Mo2SiGe (Amm2)

Mo2SiGe was derived from Ti2SiGe (Amm2) by replacing Ti by Mo.

r2SCAN: meta-GGA DFT (our DFT code), gave the structure
PBEsol: plane-wave DFT (our DFT code), relaxed for itself

Computing times, on virtual CPUs of a shared Intel Xeon server
Method | k-points | One run
r2SCAN (our DFT code) | 10×10×10 | 2.6 min on 1 CPU
PBEsol (our DFT code) | 10×10×10 | 87 s on 1 CPU
LAK (VASP) | 10×10×10 | not given
HSE06 (our DFT code) | 8×8×8 | 3.1 min on 2 CPUs
PBEsol+DMFT (w2dynamics) | 14×10×14 | not given
One run is the wall time to compute the 4-atom cell from scratch, at fixed geometry with those k-points, plus any analysis of its bands, orbitals and charges, which differs between methods. DMFT's k-points and times are for primitive cells, which can have fewer atoms, and one run covers its bands and all the iterations of its loop.

The cell's proportions changed by 34% as it relaxed. The plasma energy is the unscreened one, from the bands' slopes on the Fermi surface, which was sampled on a fine grid of its own, and not on the k-mesh. It is not the plasmon's energy, which is shifted by transitions between bands. Among metals that have been measured, Drude fits to optical data mostly come within 10% of such values for simple and noble metals. They are up to about 40% lower for transition metals and their compounds, and lower still for strongly correlated ones. The mean over directions is a root mean square. The resistivity is only the part that phonons cause in a perfect, ordered crystal, by the Boltzmann equation with harmonic phonons and no thermal expansion. In tests, half of 74 compounds measured 1.1 to 2 times r2SCAN's value, or 1.2 to 2.1 times PBEsol's, in part from their defects. A quarter measured more, carbides often several times as much, and a few about a third less than was computed. The mean over directions is the inverse of the mean conductivity, and is near a polycrystal's value.

{"space_group": "Amm2 (No. 38)", "abc_angstrom": [4.218, 3.1, 9], "angles": [90, 90, 90], "sites": [["Si", "2b", 0.5, 0, 0.5519], ["Mo", "2a", 0, 0, 0.0058], ["Mo", "2b", 0.5, 0, 0.2771], ["Ge", "2a", 0, 0, 0.7314]]}

Formation energy (eV/atom): r2SCAN gives −0.109, PBEsol gives −0.200
Volume per atom (Å³): r2SCAN gives 14.71, PBEsol gives 14.51
Resistivity from phonons at 300 K (mean over directions), in μΩ cm: r2SCAN gives 26.9, PBEsol gives 25.7
Drude plasma energy (mean over directions), in eV: r2SCAN gives 3.57, PBEsol gives 3.58

It has no band gap in r2SCAN, and the states at the Fermi level are mainly Mo d. It has none in HSE06 either. Local-orbital optB88-vdW in the program CP2K disagrees on the formation energy, giving 0.070 eV/atom. MN12-L in the program VASP has no result, as it failed a test of convergence. Dynamical mean-field theory (PBEsol+DMFT in w2dynamics; U = 3.2 eV and J = 0.53 eV on Mo d) describes the paramagnet at 600 K. Such results depend on U and J. The paramagnet is a Fermi liquid. It has a mass enhancement of 1.1 and no large unscreened d moment.

At 0 K, r2SCAN finds no imaginary vibration in a supercell of 256 atoms.